Relaxed structures: ScGaAl2N4

Biaxial strain was applied to ScGaAl2N4 in the (001) plane. Positive strain is tensile. Indices refer to the conventional cell of the ordered crystal (Pmm2). On the tetragonal axes of the simpler crystal in which Sc and Ga aren't told apart, (001) is of the type {001}. The atoms and the rest of the lattice relaxed, so that the only stress is the imposed one.

ScGaAl2N4 (Pmm2), relaxed in mBEEF (VASP):
{"group": "Pmm2", "cell": {"a": 3.194, "b": 6.407, "c": 4.531}, "sites": [["Al", "2h", 0.5, 0.258, 0.4997], ["Ga", "1b", 0, 0.5, 0.0036], ["N", "1c", 0.5, 0, 0.7087], ["N", "1d", 0.5, 0.5, 0.7485], ["N", "2g", 0, 0.2631, 0.271], ["Sc", "1a", 0, 0, 0.9977]]}

ScGaAl2N4 (Pmm2), -1% biaxial strain in the (001) plane, relaxed in r2SCAN (our DFT code):
{"group": "Pmm2", "cell": {"a": 3.163, "b": 6.341, "c": 4.589}, "sites": [["Al", "2h", 0.5, 0.2571, 0.4998], ["Ga", "1b", 0, 0.5, 0.0032], ["N", "1c", 0.5, 0, 0.7123], ["N", "1d", 0.5, 0.5, 0.7483], ["N", "2g", 0, 0.2615, 0.2697], ["Sc", "1a", 0, 0, 0.9972]]}

ScGaAl2N4 (Pmm2), -1% biaxial strain in the (001) plane, relaxed in PBEsol (our DFT code):
{"group": "Pmm2", "cell": {"a": 3.162, "b": 6.337, "c": 4.588}, "sites": [["Al", "2h", 0.5, 0.2568, 0.4999], ["Ga", "1b", 0, 0.5, 0.0026], ["N", "1c", 0.5, 0, 0.7147], ["N", "1d", 0.5, 0.5, 0.7485], ["N", "2g", 0, 0.2608, 0.2686], ["Sc", "1a", 0, 0, 0.9974]]}

ScGaAl2N4 (Pmm2), -1% biaxial strain in the (001) plane, relaxed in mBEEF (VASP):
{"group": "Pmm2", "cell": {"a": 3.162, "b": 6.342, "c": 4.583}, "sites": [["Al", "2h", 0.5, 0.2577, 0.4998], ["Ga", "1b", 0, 0.5, 0.0034], ["N", "1c", 0.5, 0, 0.7094], ["N", "1d", 0.5, 0.5, 0.7486], ["N", "2g", 0, 0.2628, 0.2708], ["Sc", "1a", 0, 0, 0.9973]]}

ScGaAl2N4 (Pmm2), +1% biaxial strain in the (001) plane, relaxed in r2SCAN (our DFT code):
{"group": "Pmm2", "cell": {"a": 3.227, "b": 6.47, "c": 4.478}, "sites": [["Al", "2h", 0.5, 0.2577, 0.4997], ["Ga", "1b", 0, 0.5, 0.0031], ["N", "1c", 0.5, 0, 0.7112], ["N", "1d", 0.5, 0.5, 0.7479], ["N", "2g", 0, 0.262, 0.2701], ["Sc", "1a", 0, 0, 0.9983]]}

ScGaAl2N4 (Pmm2), +1% biaxial strain in the (001) plane, relaxed in PBEsol (our DFT code):
{"group": "Pmm2", "cell": {"a": 3.226, "b": 6.465, "c": 4.473}, "sites": [["Al", "2h", 0.5, 0.2573, 0.4998], ["Ga", "1b", 0, 0.5, 0.0025], ["N", "1c", 0.5, 0, 0.7136], ["N", "1d", 0.5, 0.5, 0.748], ["N", "2g", 0, 0.2613, 0.2689], ["Sc", "1a", 0, 0, 0.9984]]}

ScGaAl2N4 (Pmm2), +1% biaxial strain in the (001) plane, relaxed in mBEEF (VASP):
{"group": "Pmm2", "cell": {"a": 3.226, "b": 6.47, "c": 4.475}, "sites": [["Al", "2h", 0.5, 0.2584, 0.4996], ["Ga", "1b", 0, 0.5, 0.0046], ["N", "1c", 0.5, 0, 0.7076], ["N", "1d", 0.5, 0.5, 0.7484], ["N", "2g", 0, 0.2632, 0.2712], ["Sc", "1a", 0, 0, 0.9978]]}

ScGaAl2N4 (Pmm2), +2% biaxial strain in the (001) plane, relaxed in r2SCAN (our DFT code):
{"group": "Pmm2", "cell": {"a": 3.259, "b": 6.534, "c": 4.418}, "sites": [["Al", "2h", 0.5, 0.2581, 0.4997], ["Ga", "1b", 0, 0.5, 0.0031], ["N", "1c", 0.5, 0, 0.7104], ["N", "1d", 0.5, 0.5, 0.7477], ["N", "2g", 0, 0.2623, 0.2703], ["Sc", "1a", 0, 0, 0.9989]]}

ScGaAl2N4 (Pmm2), +2% biaxial strain in the (001) plane, relaxed in PBEsol (our DFT code):
{"group": "Pmm2", "cell": {"a": 3.258, "b": 6.529, "c": 4.411}, "sites": [["Al", "2h", 0.5, 0.2577, 0.4997], ["Ga", "1b", 0, 0.5, 0.0025], ["N", "1c", 0.5, 0, 0.7129], ["N", "1d", 0.5, 0.5, 0.7478], ["N", "2g", 0, 0.2615, 0.2692], ["Sc", "1a", 0, 0, 0.9991]]}

ScGaAl2N4 (Pmm2), +2% biaxial strain in the (001) plane, relaxed in mBEEF (VASP):
{"group": "Pmm2", "cell": {"a": 3.258, "b": 6.534, "c": 4.419}, "sites": [["Al", "2h", 0.5, 0.2587, 0.4994], ["Ga", "1b", 0, 0.5, 0.0066], ["N", "1c", 0.5, 0, 0.7061], ["N", "1d", 0.5, 0.5, 0.7481], ["N", "2g", 0, 0.263, 0.2715], ["Sc", "1a", 0, 0, 0.9975]]}

ScGaAl2N4 (Pmm2), +2% biaxial strain in the (001) plane, other dimensions held, relaxed in r2SCAN (our DFT code):
{"group": "Pmm2", "cell": {"a": 3.259, "b": 6.534, "c": 4.535}, "sites": [["Al", "2h", 0.5, 0.2576, 0.4997], ["Ga", "1b", 0, 0.5, 0.0038], ["N", "1c", 0.5, 0, 0.7121], ["N", "1d", 0.5, 0.5, 0.7478], ["N", "2g", 0, 0.2617, 0.2697], ["Sc", "1a", 0, 0, 0.9975]]}

ScGaAl2N4 (Pmm2), +2% biaxial strain in the (001) plane, other dimensions held, relaxed in PBEsol (our DFT code):
{"group": "Pmm2", "cell": {"a": 3.258, "b": 6.529, "c": 4.532}, "sites": [["Al", "2h", 0.5, 0.2572, 0.4997], ["Ga", "1b", 0, 0.5, 0.0032], ["N", "1c", 0.5, 0, 0.7146], ["N", "1d", 0.5, 0.5, 0.748], ["N", "2g", 0, 0.2609, 0.2685], ["Sc", "1a", 0, 0, 0.9977]]}

ScGaAl2N4 (Pmm2), +2% biaxial strain in the (001) plane, other dimensions held, relaxed in mBEEF (VASP):
{"group": "Pmm2", "cell": {"a": 3.258, "b": 6.534, "c": 4.532}, "sites": [["Al", "2h", 0.5, 0.2581, 0.4997], ["Ga", "1b", 0, 0.5, 0.0018], ["N", "1c", 0.5, 0, 0.7097], ["N", "1d", 0.5, 0.5, 0.7476], ["N", "2g", 0, 0.2633, 0.2715], ["Sc", "1a", 0, 0, 0.9986]]}
